Relaxed structures: Ba2ZnSn

Films of Ba2ZnSn with (110) faces were cut to different thicknesses. Each has the bulk's composition, and bare surfaces. The in-plane lattice was held at the bulk's, and all atoms relaxed.

Ba2ZnSn (Fm-3m), relaxed in LDA (SIESTA):
{"group": "Fm-3m", "cell": {"a": 8.085}, "sites": [["Ba", "8c", 0.25, 0.25, 0.25], ["Sn", "4b", 0, 0, 0.5], ["Zn", "4a", 0, 0, 0]]}

The (110) surface of Ba2ZnSn (Fm-3m), 5.8 Å film, relaxed in PBEsol (GPAW):
8
Lattice="5.8153 0 0 0 8.2241 0 0 0 15.8998" pbc="T T F"
Ba 0 2.036 6.319
Ba 0 6.188 6.319
Sn 2.908 0 6.836
Zn 2.908 4.112 6.913
Zn 0 0 8.987
Sn 0 4.112 9.064
Ba 2.908 2.076 9.581
Ba 2.908 6.149 9.581

The (110) surface of Ba2ZnSn (Fm-3m), 5.8 Å film, relaxed in LDA (SIESTA):
8
Lattice="5.7169 0 0 0 8.0848 0 0 0 15.8998" pbc="T T F"
Ba 0 2.017 6.4
Ba 0 6.068 6.4
Sn 2.858 0 6.733
Zn 2.858 4.042 6.933
Zn 0 0 8.967
Sn 0 4.042 9.167
Ba 2.858 2.026 9.5
Ba 2.858 6.059 9.5

The (110) surface of Ba2ZnSn (Fm-3m), 8.7 Å film, relaxed in PBEsol (GPAW):
12
Lattice="5.8153 0 0 0 8.2241 0 0 0 18.7995" pbc="T T F"
Sn 2.908 0 6.542
Ba 0 2.002 6.528
Ba 0 6.222 6.528
Zn 2.908 4.112 6.698
Zn 0 0 9.4
Ba 2.908 2.033 9.4
Sn 0 4.112 9.4
Ba 2.908 6.191 9.4
Zn 2.908 4.112 12.102
Sn 2.908 0 12.258
Ba 0 2.002 12.271
Ba 0 6.222 12.271

The (110) surface of Ba2ZnSn (Fm-3m), 8.7 Å film, relaxed in LDA (SIESTA):
12
Lattice="5.7169 0 0 0 8.0848 0 0 0 18.7995" pbc="T T F"
Sn 2.858 0 6.564
Ba 0 1.974 6.585
Ba 0 6.11 6.585
Zn 2.858 4.042 6.78
Zn 0 0 9.4
Ba 2.858 1.991 9.4
Sn 0 4.042 9.4
Ba 2.858 6.093 9.4
Zn 2.858 4.042 12.02
Sn 2.858 0 12.235
Ba 0 1.974 12.214
Ba 0 6.11 12.214

The (110) surface of Ba2ZnSn (Fm-3m), 11.6 Å film, relaxed in PBEsol (GPAW):
16
Lattice="5.8153 0 0 0 8.2241 0 0 0 21.6993" pbc="T T F"
Ba 0 2.028 6.349
Ba 0 6.196 6.349
Sn 2.908 0 6.728
Zn 2.908 4.112 6.832
Zn 0 0 9.054
Sn 0 4.112 9.126
Ba 2.908 2.044 9.562
Ba 2.908 6.18 9.562
Ba 0 2.068 12.137
Ba 0 6.156 12.137
Sn 2.908 0 12.573
Zn 2.908 4.112 12.645
Zn 0 0 14.867
Sn 0 4.112 14.971
Ba 2.908 2.084 15.35
Ba 2.908 6.14 15.35

The (110) surface of Ba2ZnSn (Fm-3m), 11.6 Å film, relaxed in LDA (SIESTA):
16
Lattice="5.7169 0 0 0 8.0848 0 0 0 21.6993" pbc="T T F"
Ba 0 1.994 6.473
Ba 0 6.091 6.473
Sn 2.858 0 6.739
Zn 2.858 4.042 6.918
Zn 0 0 9.149
Sn 0 4.042 9.213
Ba 2.858 2.004 9.574
Ba 2.858 6.081 9.574
Ba 0 2.038 12.125
Ba 0 6.047 12.125
Sn 2.858 0 12.486
Zn 2.858 4.042 12.55
Zn 0 0 14.781
Sn 0 4.042 14.96
Ba 2.858 2.049 15.226
Ba 2.858 6.036 15.226
